Relaxed structures: TiN

One point defect at a time was put into strained TiN: Ti vacancy; N interstitial. The perfect cell has 32 atoms. Its lattice was held, and the atoms relaxed.

A neutral Ti vacancy in TiN (I4/mmm), under -1% of biaxial strain in the (001) plane, 32-atom cell, relaxed in PBEsol (VASP):
{"group": "I4/mmm", "cell": {"a": 8.329, "c": 8.451}, "sites": [["N", "4d", 0, 0.5, 0.25], ["N", "4e", 0, 0, 0.2549], ["N", "8f", 0.25, 0.25, 0.25], ["N", "8i", 0, 0.2528, 0], ["N", "8j", 0, 0.2501, 0.5], ["Ti", "2b", 0, 0, 0.5], ["Ti", "4c", 0, 0.5, 0], ["Ti", "8h", 0.245, 0.245, 0], ["Ti", "16n", 0, 0.2455, 0.2445]]}

A neutral N interstitial in TiN (I4/mmm), under -1% of biaxial strain in the (001) plane, 32-atom cell, relaxed in PBEsol (VASP):
{"group": "C2/m", "cell": {"a": 11.866, "b": 8.329, "c": 8.329, "beta": 134.58}, "sites": [["N", "2a", 0, 0, 0], ["N", "2c", 0, 0, 0.5], ["N", "2d", 0, 0.5, 0.5], ["N", "4i", 0.0581, 0.5, 0.0046], ["N", "4i", 0.2442, 0, 0.9987], ["N", "4i", 0.2494, 0, 0.4994], ["N", "8j", 0.0001, 0.2493, 0.2508], ["N", "8j", 0.2486, 0.2512, 0.7486], ["Ti", "4e", 0.25, 0.25, 0], ["Ti", "4f", 0.25, 0.25, 0.5], ["Ti", "4g", 0, 0.2618, 0], ["Ti", "4h", 0, 0.2506, 0.5], ["Ti", "4i", 0.0026, 0, 0.2497], ["Ti", "4i", 0.0099, 0.5, 0.2799], ["Ti", "4i", 0.2262, 0, 0.7209], ["Ti", "4i", 0.246, 0, 0.2464]]}
